Relaxed structures: W8Hg

A uniaxial stress strained W8Hg along [001]. Positive strain is tensile. The atoms and the rest of the lattice relaxed, so that the only stress is the imposed one.

W8Hg (I4/mmm), relaxed in SG4 (VASP):
{"group": "I4/mmm", "cell": {"a": 9.591, "c": 3.17}, "sites": [["Hg", "2a", 0, 0, 0], ["W", "8h", 0.1734, 0.1734, 0.5], ["W", "8i", 0, 0.3342, 0]]}

W8Hg (I4/mmm), relaxed in HISS (our DFT code):
{"group": "I4/mmm", "cell": {"a": 9.586, "c": 3.167}, "sites": [["Hg", "2a", 0, 0, 0], ["W", "8h", 0.1738, 0.1738, 0.5], ["W", "8i", 0, 0.3344, 0]]}

W8Hg (I4/mmm), +1.2% uniaxial strain along [001], relaxed in r2SCAN (our DFT code):
{"group": "I4/mmm", "cell": {"a": 9.591, "c": 3.218}, "sites": [["Hg", "2a", 0, 0, 0], ["W", "8h", 0.1737, 0.1737, 0.5], ["W", "8i", 0, 0.3344, 0]]}

W8Hg (I4/mmm), +1.2% uniaxial strain along [001], relaxed in PBEsol (our DFT code):
{"group": "I4/mmm", "cell": {"a": 9.537, "c": 3.204}, "sites": [["Hg", "2a", 0, 0, 0], ["W", "8h", 0.1733, 0.1733, 0.5], ["W", "8i", 0, 0.3342, 0]]}

W8Hg (I4/mmm), +1.2% uniaxial strain along [001], relaxed in SG4 (VASP):
{"group": "I4/mmm", "cell": {"a": 9.552, "c": 3.208}, "sites": [["Hg", "2a", 0, 0, 0], ["W", "8h", 0.1732, 0.1732, 0.5], ["W", "8i", 0, 0.3343, 0]]}

W8Hg (I4/mmm), +1.2% uniaxial strain along [001], relaxed in HSE06 (our DFT code):
{"group": "I4/mmm", "cell": {"a": 9.577, "c": 3.21}, "sites": [["Hg", "2a", 0, 0, 0], ["W", "8h", 0.1739, 0.1739, 0.5], ["W", "8i", 0, 0.3345, 0]]}

W8Hg (I4/mmm), +1.2% uniaxial strain along [001], relaxed in HISS (our DFT code):
{"group": "I4/mmm", "cell": {"a": 9.551, "c": 3.205}, "sites": [["Hg", "2a", 0, 0, 0], ["W", "8h", 0.1736, 0.1736, 0.5], ["W", "8i", 0, 0.3343, 0]]}

W8Hg (I4/mmm), +2.4% uniaxial strain along [001], relaxed in r2SCAN (our DFT code):
{"group": "I4/mmm", "cell": {"a": 9.553, "c": 3.256}, "sites": [["Hg", "2a", 0, 0, 0], ["W", "8h", 0.1735, 0.1735, 0.5], ["W", "8i", 0, 0.3343, 0]]}

W8Hg (I4/mmm), +2.4% uniaxial strain along [001], relaxed in PBEsol (our DFT code):
{"group": "I4/mmm", "cell": {"a": 9.499, "c": 3.242}, "sites": [["Hg", "2a", 0, 0, 0], ["W", "8h", 0.1731, 0.1731, 0.5], ["W", "8i", 0, 0.3342, 0]]}

W8Hg (I4/mmm), +2.4% uniaxial strain along [001], relaxed in SG4 (VASP):
{"group": "I4/mmm", "cell": {"a": 9.514, "c": 3.246}, "sites": [["Hg", "2a", 0, 0, 0], ["W", "8h", 0.1731, 0.1731, 0.5], ["W", "8i", 0, 0.3342, 0]]}

W8Hg (I4/mmm), +2.4% uniaxial strain along [001], relaxed in HSE06 (our DFT code):
{"group": "I4/mmm", "cell": {"a": 9.54, "c": 3.248}, "sites": [["Hg", "2a", 0, 0, 0], ["W", "8h", 0.1736, 0.1736, 0.5], ["W", "8i", 0, 0.3345, 0]]}

W8Hg (I4/mmm), +2.4% uniaxial strain along [001], relaxed in HISS (our DFT code):
{"group": "I4/mmm", "cell": {"a": 9.515, "c": 3.243}, "sites": [["Hg", "2a", 0, 0, 0], ["W", "8h", 0.1735, 0.1735, 0.5], ["W", "8i", 0, 0.3343, 0]]}

W8Hg (I4/mmm), +3.6% uniaxial strain along [001], relaxed in r2SCAN (our DFT code):
{"group": "I4/mmm", "cell": {"a": 9.515, "c": 3.294}, "sites": [["Hg", "2a", 0, 0, 0], ["W", "8h", 0.1733, 0.1733, 0.5], ["W", "8i", 0, 0.3342, 0]]}

W8Hg (I4/mmm), +3.6% uniaxial strain along [001], relaxed in PBEsol (our DFT code):
{"group": "I4/mmm", "cell": {"a": 9.461, "c": 3.28}, "sites": [["Hg", "2a", 0, 0, 0], ["W", "8h", 0.1729, 0.1729, 0.5], ["W", "8i", 0, 0.3341, 0]]}

W8Hg (I4/mmm), +3.6% uniaxial strain along [001], relaxed in SG4 (VASP):
{"group": "I4/mmm", "cell": {"a": 9.475, "c": 3.284}, "sites": [["Hg", "2a", 0, 0, 0], ["W", "8h", 0.1729, 0.1729, 0.5], ["W", "8i", 0, 0.3342, 0]]}

W8Hg (I4/mmm), +3.6% uniaxial strain along [001], relaxed in LDA (VASP):
{"group": "I4/mmm", "cell": {"a": 9.408, "c": 3.26}, "sites": [["Hg", "2a", 0, 0, 0], ["W", "8h", 0.1734, 0.1734, 0.5], ["W", "8i", 0, 0.3342, 0]]}

W8Hg (I4/mmm), +3.6% uniaxial strain along [001], relaxed in r2SCAN+SOC (our DFT code):
{"group": "I4/mmm", "cell": {"a": 9.504, "c": 3.299}, "sites": [["Hg", "2a", 0, 0, 0], ["W", "8h", 0.1729, 0.1729, 0.5], ["W", "8i", 0, 0.334, 0]]}

W8Hg (I4/mmm), +3.6% uniaxial strain along [001], relaxed in HSE06 (our DFT code):
{"group": "I4/mmm", "cell": {"a": 9.503, "c": 3.286}, "sites": [["Hg", "2a", 0, 0, 0], ["W", "8h", 0.1734, 0.1734, 0.5], ["W", "8i", 0, 0.3344, 0]]}

W8Hg (I4/mmm), +3.6% uniaxial strain along [001], relaxed in HISS (our DFT code):
{"group": "I4/mmm", "cell": {"a": 9.479, "c": 3.281}, "sites": [["Hg", "2a", 0, 0, 0], ["W", "8h", 0.1732, 0.1732, 0.5], ["W", "8i", 0, 0.3342, 0]]}

W8Hg (I4/mmm), +3.6% uniaxial strain along [001], other dimensions held, relaxed in r2SCAN (our DFT code):
{"group": "I4/mmm", "cell": {"a": 9.629, "c": 3.294}, "sites": [["Hg", "2a", 0, 0, 0], ["W", "8h", 0.1742, 0.1742, 0.5], ["W", "8i", 0, 0.3348, 0]]}

W8Hg (I4/mmm), +3.6% uniaxial strain along [001], other dimensions held, relaxed in PBEsol (our DFT code):
{"group": "I4/mmm", "cell": {"a": 9.576, "c": 3.28}, "sites": [["Hg", "2a", 0, 0, 0], ["W", "8h", 0.1738, 0.1738, 0.5], ["W", "8i", 0, 0.3347, 0]]}

W8Hg (I4/mmm), +3.6% uniaxial strain along [001], other dimensions held, relaxed in SG4 (VASP):
{"group": "I4/mmm", "cell": {"a": 9.591, "c": 3.284}, "sites": [["Hg", "2a", 0, 0, 0], ["W", "8h", 0.1738, 0.1738, 0.5], ["W", "8i", 0, 0.3347, 0]]}

W8Hg (I4/mmm), +3.6% uniaxial strain along [001], other dimensions held, relaxed in HSE06 (our DFT code):
{"group": "I4/mmm", "cell": {"a": 9.614, "c": 3.286}, "sites": [["Hg", "2a", 0, 0, 0], ["W", "8h", 0.1743, 0.1743, 0.5], ["W", "8i", 0, 0.335, 0]]}

W8Hg (I4/mmm), +3.6% uniaxial strain along [001], other dimensions held, relaxed in HISS (our DFT code):
{"group": "I4/mmm", "cell": {"a": 9.587, "c": 3.281}, "sites": [["Hg", "2a", 0, 0, 0], ["W", "8h", 0.1741, 0.1741, 0.5], ["W", "8i", 0, 0.3347, 0]]}
